Relaxed structures: WMoTe4

One point defect at a time was put into WMoTe4: W-on-Mo antisite; Te vacancy (next to 3 Mo); Te-on-W antisite. The perfect cell has 24 atoms. Its lattice was held, and the atoms relaxed.

A neutral W-on-Mo antisite in WMoTe4 (P-6m2), 24-atom cell, relaxed in rev-vdW-DF2 (VASP):
{"group": "P-6m2", "cell": {"a": 7.07, "c": 14.088}, "sites": [["Mo", "3j", 0.167, 0.3339, 0], ["Te", "2h", "1/3", "2/3", 0.129], ["Te", "2i", "2/3", "1/3", 0.3705], ["Te", "6n", 0.1667, 0.3333, 0.3706], ["Te", "6n", 0.3328, 0.1664, 0.1289], ["W", "1d", "1/3", "2/3", 0.5], ["W", "1e", "2/3", "1/3", 0], ["W", "3k", 0.3333, 0.1667, 0.5]]}

A neutral Te-on-W antisite in WMoTe4 (P-6m2), 24-atom cell, spin-polarized, relaxed in rev-vdW-DF2 (VASP):
{"group": "Amm2", "cell": {"a": 14.088, "b": 7.07, "c": 12.246}, "sites": [["Mo", "2b", 0.5, 0, 0.0022], ["Mo", "2b", 0.5, 0, 0.5067], ["Mo", "4e", 0.5, 0.2487, 0.7522], ["Te", "2a", 0, 0, 0.1122], ["Te", "4c", 0.1123, 0, 0.5112], ["Te", "4c", 0.1673, 0, 0.9708], ["Te", "4c", 0.3691, 0, 0.6709], ["Te", "4c", 0.372, 0, 0.1691], ["Te", "8f", 0.1365, 0.2492, 0.7607], ["Te", "8f", 0.373, 0.2458, 0.4198], ["W", "2a", 0, 0, 0.702], ["W", "4d", 0, 0.1976, 0.9181]]}
